Relaxed structures: MgZn2S3

Shear strain was applied to MgZn2S3 between [001] and [010]. The strain is the decrease of the right angle between them, in hundredths of a radian. Indices refer to the conventional cell of the ordered crystal (Cc). On the cubic axes of the simpler crystal in which Mg and Zn aren't told apart, [001] is of the type <211> and [010] is of the type <110>. Only the atoms relaxed in the strained cells.

MgZn2S3 (Cc), +1.8% shear strain between [001] and [010], relaxed in LDA (VASP):
12
Lattice="1.0408 -5.7337 3.12 -1.1442 -5.7534 -3.12 6.5993 0.0594 0" pbc="T T T"
S 3.206 -5.651 -2.297
Mg -0.096 -11.445 0.004
Zn 3.219 -9.504 0.002
Zn -0.068 -7.643 -0.006
Zn 3.248 -5.716 -0.003
Zn 6.563 -3.796 0.001
Mg 3.286 -1.907 0.006
S 4.338 -7.616 0.709
S 1.053 -5.753 0.707
S 1.056 -9.478 0.813
S 4.4 -3.886 0.813
S 1.027 -1.985 0.82

MgZn2S3 (Cc), +3.6% shear strain between [001] and [010], relaxed in LDA (VASP):
12
Lattice="0.9891 -5.7239 3.12 -1.1958 -5.7632 -3.12 6.5993 0.1188 0" pbc="T T T"
S 3.158 -5.63 -2.295
Mg -0.198 -11.435 0.002
Zn 3.136 -9.468 0.002
Zn -0.137 -7.637 -0.008
Zn 3.197 -5.679 -0.002
Zn 6.525 -3.73 0.001
Mg 3.266 -1.868 0.007
S 4.27 -7.585 0.71
S 1.001 -5.751 0.706
S 0.973 -9.475 0.813
S 4.362 -3.852 0.813
S 1.006 -1.983 0.819

MgZn2S3 (Cc), +5.4% shear strain between [001] and [010], relaxed in LDA (VASP):
12
Lattice="0.9374 -5.714 3.12 -1.2475 -5.773 -3.12 6.5993 0.1782 0" pbc="T T T"
S 3.11 -5.609 -2.293
Mg -0.301 -11.426 0.001
Zn 3.053 -9.432 0.001
Zn -0.206 -7.631 -0.01
Zn 3.145 -5.643 0
Zn 6.488 -3.664 0.001
Mg 3.246 -1.828 0.008
S 4.202 -7.554 0.711
S 0.949 -5.75 0.705
S 0.89 -9.471 0.813
S 4.325 -3.818 0.813
S 0.986 -1.981 0.817
